CsRbK4Cl6 (C2/m)

CsRbK4Cl6 was derived from CsK2Br3 (P-3m1) by replacing 50% of the Cs by Rb in an ordered pattern, then replacing Br by Cl.

Method
The geometry is from HSE06 (VASP, 450 eV cutoff) under symmetry constraints. Values from r2SCAN (VASP) and the machine-learned potential PET-OMat-S follow a separate relaxation.

Computing times, on virtual CPUs of a shared Intel Xeon server
Method | k-points | One run
HSE06 (VASP) | 3×3×3 | 11 min on 16 CPUs
r2SCAN (VASP) | 5×5×5 | 4.3 min on 8 CPUs
PET-OMat-S | n/a | under 1 s on 1 CPU
One run is the wall time to compute the 12-atom cell from scratch, at fixed geometry with those k-points, plus any analysis of its bands, orbitals and charges, which differs between methods. Semilocal runs correct the energies, forces and stresses of HSE06 (VASP) for a coarse k-mesh, and a single run's time leaves them out.

The HSE06 k-mesh is coarse, which can put its gap about 0.1 eV off.

Properties
Property | Method and value
Band gap (eV) | HSE06 gives 6.27, r2SCAN gives 5.64
Formation energy (eV/atom) | HSE06 gives −2.055, r2SCAN gives −2.214, PET-OMat-S gives −2.095
Volume per atom (Å³) | HSE06 gives 34.57, r2SCAN gives 33.71, PET-OMat-S gives 35.20
Bulk modulus (GPa) | PET-OMat-S gives 15
Harmonic-mean electron mass (m_e) | r2SCAN gives 0.448

In HSE06 the gap is direct; the valence edge is mainly Cl p. Local-orbital LDA in the program SIESTA disagrees on the volume per atom, giving 30.07 Å³.

Stability
At 0 K, PET-OMat-S finds no imaginary vibration in a supercell of 48 atoms.

Structure
The crystal is monoclinic (C2/m). Its primitive cell in extended XYZ format, in Å:
12
Lattice="-4.5969 0 0 0 7.973 0.0008 2.2984 -3.9877 -11.3187" pbc="T T T"
K -2.298 -1.345 -7.471
K 0 2.671 -7.423
K 0 5.33 -3.847
K -2.298 1.314 -3.894
Cl -2.298 4.012 -5.632
Cl 0 -0.026 -5.686
Cl -2.298 6.71 -2.045
Cl 0 2.593 -2.119
Cl 0 -2.725 -9.273
Cl -2.298 1.392 -9.199
Rb 0 0 0
Cs -2.298 3.986 0

Cs has 6 Cl at 3.41 to 3.42 Å; Rb has 6 Cl at 3.33 to 3.35 Å; K has 6 Cl at 3.17 to 3.24 Å.